Relaxed structures from a DFT study of La on Al's site in Al2O3 (R-3c)

They can include metastable forms and reference structures, such as a clean host or a free molecule. Learned potentials proposed many of the starting structures, and made any amorphous part.

A periodic cell (Al31LaO48, charge +1, net moment 1 μB), relaxed in DD-RSH-CAM:
80
Lattice="-4.7595 -8.2436 0 -9.5189 0 0 -4.7595 -2.7479 -8.6638" pbc="T T T"
Al -14.302 -8.276 -8.488
Al -9.514 -8.142 -8.452
Al -11.773 -4.21 -8.493
Al -7.257 -4.153 -8.458
O -13.448 -9.539 -7.557
O -8.39 -9.252 -7.596
O -11.146 -8.376 -7.553
O -15.826 -8.285 -7.563
O -8.755 -6.694 -7.6
O -10.919 -5.55 -7.592
O -6.182 -5.464 -7.582
O -13.331 -4.808 -7.643
O -8.856 -4.226 -7.598
O -11.221 -2.648 -7.569
O -6.823 -2.63 -7.606
O -13.482 -6.851 -7.448
La -4.721 -2.822 -7.282
Al -11.792 -6.886 -6.665
Al -7.125 -6.85 -6.746
Al -9.543 -2.732 -6.733
Al -9.49 -5.474 -6.258
Al -16.608 -9.555 -6.201
Al -11.956 -9.602 -6.21
Al -14.27 -5.588 -6.124
O -14.99 -9.725 -5.385
O -10.317 -9.699 -5.361
O -12.623 -8.118 -5.372
O -7.848 -8.098 -5.387
O -15.2 -6.903 -5.369
O -10.414 -6.861 -5.402
O -12.595 -5.629 -5.357
O -7.846 -5.6 -5.422
O -10.244 -4.007 -5.411
O -8.09 -2.746 -5.39
O -5.469 -4.118 -5.34
O -12.738 -2.704 -5.349
Al -9.521 -8.254 -4.582
Al -11.879 -4.106 -4.564
Al -7.131 -4.128 -4.576
Al -14.27 -8.258 -4.542
Al -4.753 -2.747 -4.177
Al -7.144 -6.877 -4.078
Al -9.51 -2.754 -4.089
Al -11.897 -6.857 -4.047
O -8.804 -6.982 -3.257
O -8.586 -4.142 -3.267
O -3.813 -4.098 -3.258
O -6.397 -2.895 -3.277
O -4.06 -1.253 -3.271
O -11.007 -8.23 -3.201
O -6.21 -8.247 -3.22
O -13.552 -6.982 -3.207
O -11.154 -5.363 -3.247
O -6.409 -5.422 -3.2
O -11.132 -2.838 -3.192
O -8.79 -1.252 -3.225
Al -7.129 -1.432 -2.465
Al -9.511 -5.501 -2.446
Al -4.727 -5.462 -2.426
Al -2.429 -1.35 -2.446
Al -9.545 -8.243 -1.958
Al -7.125 -4.154 -1.961
Al -11.896 -4.106 -1.958
Al -14.281 -8.222 -1.937
O -7.857 -2.67 -1.177
O -7.912 -8.362 -1.14
O -10.262 -6.755 -1.098
O -12.811 -5.461 -1.138
O -8.079 -5.493 -1.08
O -10.234 -4.241 -1.09
O -5.475 -4.24 -1.093
O -3.102 -2.62 -1.094
O -5.687 -1.399 -1.107
O -5.474 -6.805 -0.966
O -10.416 -1.308 -0.983
O -12.696 -8.37 -0.939
Al -9.548 -2.763 -0.377
Al -7.215 -6.869 -0.239
Al -11.877 -6.802 -0.238
Al -4.744 -2.761 -0.247

A periodic cell (Al31LaO48, charge +2, net moment 2 μB), relaxed in DD-RSH-CAM:
80
Lattice="-4.7595 -8.2436 0 -9.5189 0 0 -4.7595 -2.7479 -8.6638" pbc="T T T"
Al -14.235 -8.213 -8.569
Al -9.444 -8.099 -8.479
Al -7.264 -4.169 -8.477
Al -11.805 -4.221 -8.446
O -8.189 -9.193 -7.66
O -11.119 -8.401 -7.598
O -13.565 -6.905 -7.568
O -8.743 -6.689 -7.589
O -10.937 -5.574 -7.597
O -6.21 -5.431 -7.551
O -13.346 -4.594 -7.594
O -8.864 -4.251 -7.595
O -11.196 -2.643 -7.581
O -6.986 -2.525 -7.64
O -13.492 -9.597 -7.419
O -15.76 -8.216 -7.386
La -4.785 -2.69 -7.273
Al -11.889 -6.915 -6.749
Al -9.594 -2.848 -6.672
Al -7.167 -6.746 -6.65
Al -9.548 -5.523 -6.252
Al -14.253 -5.547 -6.2
Al -16.61 -9.581 -6.143
Al -11.971 -9.605 -6.123
O -14.986 -9.734 -5.376
O -12.647 -8.127 -5.382
O -7.861 -8.1 -5.37
O -15.212 -6.875 -5.379
O -10.448 -6.893 -5.413
O -12.612 -5.651 -5.394
O -7.89 -5.597 -5.387
O -5.492 -4.092 -5.357
O -10.268 -4.034 -5.406
O -8.101 -2.77 -5.363
O -12.751 -2.7 -5.357
O -10.333 -9.691 -5.341
Al -9.531 -8.243 -4.564
Al -11.91 -4.129 -4.584
Al -7.133 -4.133 -4.563
Al -14.28 -8.237 -4.545
Al -4.763 -2.754 -4.174
Al -11.895 -6.868 -4.093
Al -7.149 -6.883 -4.051
Al -9.505 -2.754 -4.049
O -11.16 -5.372 -3.266
O -3.809 -4.1 -3.282
O -6.398 -2.895 -3.259
O -4.065 -1.257 -3.271
O -6.207 -8.253 -3.217
O -11.008 -8.224 -3.189
O -13.549 -6.997 -3.23
O -8.812 -6.982 -3.248
O -6.403 -5.429 -3.19
O -8.582 -4.142 -3.245
O -11.136 -2.84 -3.2
O -8.788 -1.265 -3.217
Al -9.524 -5.492 -2.495
Al -4.698 -5.465 -2.472
Al -2.433 -1.366 -2.453
Al -7.126 -1.432 -2.43
Al -14.277 -8.282 -1.96
Al -9.536 -8.256 -1.962
Al -11.877 -4.092 -1.968
Al -7.108 -4.136 -1.957
O -7.891 -8.349 -1.165
O -12.778 -5.475 -1.172
O -10.238 -6.744 -1.057
O -8.048 -5.525 -1.091
O -5.448 -4.251 -1.104
O -10.236 -4.243 -1.092
O -7.84 -2.684 -1.127
O -3.115 -2.62 -1.102
O -5.691 -1.385 -1.094
O -12.688 -8.408 -1.002
O -5.388 -6.831 -0.966
O -10.415 -1.318 -0.937
Al -11.893 -6.936 -0.405
Al -7.08 -6.85 -0.386
Al -4.762 -2.745 -0.254
Al -9.481 -2.801 -0.237

A periodic cell (Al31LaO48, charge +4), relaxed in DD-RSH-CAM:
80
Lattice="-4.7595 -8.2436 0 -9.5189 0 0 -4.7595 -2.7479 -8.6638" pbc="T T T"
Al -7.325 -4.218 -8.572
Al -14.301 -8.094 -8.532
Al -9.466 -8.121 -8.45
Al -11.67 -4.062 -8.405
O -12.054 -10.564 -7.654
O -8.363 -9.35 -7.655
O -11.139 -8.379 -7.568
O -15.769 -8.237 -7.573
O -8.712 -6.71 -7.609
O -13.547 -6.644 -7.572
O -10.917 -5.541 -7.599
O -6.12 -5.317 -7.551
O -8.823 -4.278 -7.598
O -11.02 -2.529 -7.645
O -13.28 -9.853 -7.5
La -5.048 -2.693 -7.324
O -12.863 -4.055 -6.915
Al -11.86 -6.872 -6.746
Al -7.098 -6.818 -6.72
Al -9.559 -2.898 -6.626
Al -16.499 -9.501 -6.402
Al -9.501 -5.576 -6.261
Al -11.97 -9.547 -5.954
Al -14.255 -5.562 -6.049
O -12.653 -3.115 -5.843
O -14.99 -9.765 -5.404
O -7.827 -8.179 -5.427
O -12.71 -8.118 -5.369
O -15.221 -6.891 -5.368
O -10.439 -6.93 -5.423
O -7.863 -5.65 -5.407
O -10.22 -4.092 -5.396
O -10.319 -9.747 -5.327
O -12.606 -5.724 -5.316
O -5.531 -4.082 -5.296
O -8.076 -2.778 -5.337
Al -9.49 -8.266 -4.607
Al -11.837 -4.254 -4.551
Al -14.329 -8.263 -4.525
Al -7.197 -4.194 -4.52
Al -11.916 -6.917 -4.052
Al -7.149 -6.898 -4.088
Al -9.517 -2.76 -4.041
Al -4.932 -2.804 -4.049
O -4.072 -1.326 -3.368
O -8.802 -7.015 -3.27
O -3.836 -4.097 -3.317
O -11.195 -2.857 -3.29
O -11.016 -8.253 -3.193
O -6.222 -8.271 -3.226
O -13.576 -7.007 -3.2
O -11.178 -5.401 -3.246
O -6.446 -5.433 -3.168
O -8.615 -4.138 -3.213
O -6.488 -2.878 -3.173
O -8.817 -1.275 -3.183
Al -2.482 -1.375 -2.563
Al -9.54 -5.522 -2.485
Al -4.736 -5.469 -2.456
Al -7.168 -1.373 -2.353
Al -9.568 -8.231 -1.971
Al -11.923 -4.111 -1.985
Al -14.259 -8.25 -1.945
Al -7.155 -4.076 -1.9
O -7.889 -8.366 -1.211
O -12.824 -5.452 -1.16
O -3.124 -2.627 -1.157
O -10.204 -6.703 -1.103
O -8.105 -5.433 -1.057
O -5.487 -4.253 -1.094
O -10.282 -4.197 -1.129
O -5.661 -1.381 -1.099
O -12.644 -8.354 -0.959
O -5.437 -6.833 -0.972
O -7.893 -2.577 -0.981
O -10.394 -1.259 -0.861
Al -7.137 -6.786 -0.553
Al -11.854 -6.789 -0.334
Al -9.572 -2.806 -0.319
Al -4.78 -2.779 -0.254

A periodic cell (Al31LaO48, charge +3, net moment 1 μB), relaxed in DD-RSH-CAM:
80
Lattice="-4.7595 -8.2436 0 -9.5189 0 0 -4.7595 -2.7479 -8.6638" pbc="T T T"
Al -14.277 -8.135 -8.479
Al -9.475 -8.116 -8.46
Al -7.315 -4.137 -8.535
Al -11.667 -4.071 -8.405
O -8.351 -9.301 -7.658
O -7.12 -2.483 -7.695
O -11.152 -8.389 -7.582
O -15.8 -8.209 -7.577
O -8.718 -6.698 -7.615
O -13.539 -6.624 -7.559
O -10.92 -5.551 -7.603
O -6.115 -5.321 -7.554
O -8.856 -4.261 -7.605
O -11.044 -2.525 -7.643
O -13.532 -9.499 -7.362
La -4.971 -2.705 -7.345
O -12.823 -4.101 -6.879
Al -11.863 -6.882 -6.729
Al -7.099 -6.792 -6.731
Al -9.534 -2.837 -6.657
Al -16.496 -9.474 -6.4
Al -9.508 -5.553 -6.268
Al -11.999 -9.578 -6.123
Al -14.25 -5.569 -6.053
O -12.637 -3.141 -5.823
O -15.02 -9.756 -5.378
O -10.338 -9.753 -5.358
O -7.834 -8.167 -5.428
O -12.671 -8.14 -5.359
O -15.215 -6.897 -5.365
O -10.431 -6.925 -5.432
O -7.863 -5.639 -5.417
O -10.221 -4.075 -5.404
O -8.1 -2.775 -5.357
O -12.607 -5.742 -5.292
O -5.524 -4.094 -5.297
Al -9.504 -8.285 -4.626
Al -14.306 -8.269 -4.526
Al -11.828 -4.265 -4.537
Al -7.196 -4.183 -4.534
Al -11.91 -6.937 -4.053
Al -7.151 -6.904 -4.085
Al -9.521 -2.766 -4.053
Al -4.941 -2.802 -4.072
O -4.065 -1.338 -3.381
O -8.812 -7.017 -3.284
O -3.836 -4.096 -3.311
O -11.194 -2.865 -3.276
O -11.013 -8.266 -3.19
O -6.223 -8.273 -3.227
O -13.57 -7.014 -3.196
O -11.172 -5.412 -3.241
O -6.445 -5.432 -3.181
O -8.615 -4.147 -3.216
O -6.493 -2.889 -3.181
O -8.817 -1.282 -3.186
Al -9.534 -5.532 -2.462
Al -4.741 -5.477 -2.454
Al -2.478 -1.375 -2.532
Al -7.174 -1.39 -2.361
Al -9.567 -8.232 -1.981
Al -11.915 -4.104 -1.973
Al -14.273 -8.253 -1.95
Al -7.156 -4.106 -1.9
O -7.907 -8.364 -1.228
O -12.822 -5.45 -1.167
O -10.214 -6.719 -1.112
O -10.271 -4.227 -1.119
O -5.482 -4.247 -1.098
O -3.11 -2.616 -1.134
O -5.666 -1.385 -1.103
O -5.442 -6.819 -0.984
O -8.092 -5.467 -1.045
O -7.893 -2.591 -0.989
O -12.657 -8.355 -0.948
O -10.38 -1.279 -0.897
Al -7.137 -6.826 -0.438
Al -11.852 -6.785 -0.337
Al -9.582 -2.824 -0.322
Al -4.762 -2.769 -0.257
